Relaxed structures: CsAgSe4

One point defect at a time was put into CsAgSe4: Se vacancy (next to 2 Ag and 1 Se); Se vacancy (next to 1 Ag and 1 Se); Ag vacancy. The perfect cell has 24 atoms. Its lattice was held, and the atoms relaxed.

CsAgSe4 (P212121), relaxed in r2SCAN (VASP):
{"group": "P2_12_12_1", "cell": {"a": 5.855, "b": 9.259, "c": 14.098}, "sites": [["Ag", "4a", 0.0466, 0.129, 0.0582], ["Cs", "4a", 0.1633, 0.0613, 0.3338], ["Se", "4a", 0.0901, 0.5748, 0.9259], ["Se", "4a", 0.1244, 0.6944, 0.609], ["Se", "4a", 0.1425, 0.3643, 0.8301], ["Se", "4a", 0.2017, 0.8696, 0.0971]]}

A neutral Se vacancy (next to 2 Ag and 1 Se) in CsAgSe4 (P212121), 24-atom cell, relaxed in r2SCAN (VASP):
23
Lattice="5.8546 0 0 0 9.2589 0 0 0 14.0979" pbc="T T T"
Ag 0.195 1.293 0.838
Se 3.368 8.676 1.084
Se 1.099 8.157 1.418
Se 2.121 2.941 1.53
Cs 4.812 5.309 2.332
Se 3.663 1.369 2.424
Se 1.997 6.118 4.625
Cs 0.768 0.729 4.766
Se 3.626 7.649 5.379
Se 4.558 3.626 5.678
Se 2.298 4.17 5.998
Ag 5.487 5.991 6.293
Ag 2.877 8.564 7.712
Se 1.082 1.134 8.493
Se 0.705 6.754 8.532
Se 5.352 8.718 9.095
Cs 3.982 3.969 9.34
Se 0.827 3.431 11.721
Cs 1.963 8.716 11.748
Se 5.1 1.853 12.549
Se 4.086 5.881 12.708
Se 0.499 5.376 13.069
Ag 3.181 3.486 13.277

A neutral Se vacancy (next to 2 Ag and 1 Se) in CsAgSe4 (P212121), 24-atom cell, relaxed in PBEsol (VASP):
23
Lattice="5.7104 0 0 0 8.9103 0 0 0 13.8981" pbc="T T T"
Ag 0.142 1.108 0.838
Se 3.377 8.134 0.925
Se 1.059 7.638 1.306
Se 2.031 2.746 1.484
Se 3.582 1.161 2.359
Cs 4.669 4.92 2.42
Se 1.869 5.803 4.544
Cs 0.74 0.649 4.643
Se 3.532 7.339 5.234
Se 4.372 3.348 5.805
Se 2.086 3.927 6.071
Ag 5.326 5.714 6.168
Ag 2.928 8.402 7.512
Se 1.191 1.325 8.241
Se 0.76 6.609 8.297
Se 5.263 8.589 8.838
Cs 3.857 4.051 9.305
Cs 1.923 8.491 11.484
Se 0.811 3.398 11.591
Se 4.95 1.784 12.386
Se 3.968 5.794 12.724
Ag 3.065 3.392 13.076
Se 0.579 5.298 13.081

A neutral Se vacancy (next to 1 Ag and 1 Se) in CsAgSe4 (P212121), 24-atom cell, relaxed in r2SCAN (VASP):
23
Lattice="5.8546 0 0 0 9.2589 0 0 0 14.0979" pbc="T T T"
Ag 0.055 1.159 0.516
Se 1.978 2.647 1.294
Se 4.153 8.728 1.326
Cs 4.786 4.978 2.344
Se 3.454 1.312 2.626
Cs 0.618 0.396 4.601
Se 2.051 5.86 4.722
Se 3.583 7.451 5.586
Se 4.684 3.441 5.765
Se 2.388 3.867 6.023
Ag 5.555 5.864 6.289
Ag 2.664 8.132 7.949
Se 5.352 0.765 8.137
Se 1.767 1.276 8.478
Se 0.728 6.499 8.632
Cs 3.878 4.177 9.373
Se 5.054 8.091 9.505
Se 0.923 3.503 11.508
Cs 2.154 8.761 11.941
Se 5.199 1.87 12.177
Se 4.164 5.808 12.833
Se 0.581 5.289 13.065
Ag 3.308 3.342 13.241

A neutral Se vacancy (next to 1 Ag and 1 Se) in CsAgSe4 (P212121), 24-atom cell, relaxed in PBEsol (VASP):
23
Lattice="5.7104 0 0 0 8.9103 0 0 0 13.8981" pbc="T T T"
Ag 5.702 1.047 0.425
Se 4.03 8.175 1.13
Se 1.905 2.496 1.216
Cs 4.662 4.668 2.397
Se 3.377 1.1 2.514
Cs 0.601 0.332 4.47
Se 1.965 5.585 4.696
Se 3.5 7.207 5.519
Se 4.541 3.203 5.823
Se 2.198 3.637 6.154
Ag 5.426 5.621 6.17
Se 5.101 0.94 7.9
Ag 2.635 7.974 7.853
Se 1.712 1.445 8.301
Se 0.741 6.335 8.472
Cs 3.817 4.202 9.329
Se 4.915 7.924 9.356
Se 0.981 3.38 11.301
Cs 2.082 8.397 11.745
Se 5.059 1.757 11.91
Se 4.157 5.656 12.83
Ag 3.258 3.219 13.018
Se 0.722 5.033 13.022

A neutral Ag vacancy in CsAgSe4 (P212121), 24-atom cell, relaxed in r2SCAN (VASP):
23
Lattice="5.8546 0 0 0 9.2589 0 0 0 14.0979" pbc="T T T"
Se 3.742 8.767 1.19
Se 2.032 2.866 1.438
Se 1.72 7.713 1.523
Cs 4.788 5.275 2.262
Se 3.668 1.558 2.438
Cs 0.837 0.569 4.537
Se 2.055 5.924 4.665
Se 3.606 7.498 5.533
Se 4.653 3.466 5.657
Se 2.381 3.946 5.993
Ag 5.548 5.867 6.235
Ag 2.635 8.018 7.931
Se 5.314 0.646 8.067
Se 1.717 1.173 8.405
Se 0.69 6.398 8.616
Cs 3.882 4.006 9.377
Se 5.001 7.991 9.468
Se 0.856 3.279 11.678
Cs 1.941 8.711 11.949
Se 5.044 1.82 12.395
Se 4.151 5.806 12.669
Se 0.547 5.28 13.017
Ag 3.21 3.414 13.293

A neutral Ag vacancy in CsAgSe4 (P212121), 24-atom cell, relaxed in PBEsol (VASP):
23
Lattice="5.7104 0 0 0 8.9103 0 0 0 13.8981" pbc="T T T"
Se 3.659 8.298 0.998
Se 1.582 7.28 1.336
Se 1.95 2.766 1.358
Cs 4.661 4.981 2.329
Se 3.521 1.377 2.368
Cs 0.763 0.412 4.411
Se 1.944 5.577 4.605
Se 3.504 7.177 5.442
Se 4.493 3.16 5.699
Se 2.178 3.647 6.062
Ag 5.395 5.558 6.119
Se 5.061 0.762 7.807
Ag 2.58 7.794 7.801
Se 1.661 1.282 8.153
Se 0.687 6.174 8.446
Se 4.851 7.779 9.298
Cs 3.806 3.948 9.355
Se 0.916 3.244 11.556
Cs 1.939 8.466 11.636
Se 5.006 1.77 12.377
Se 4.18 5.77 12.665
Se 0.763 5.222 13.03
Ag 3.192 3.405 13.098
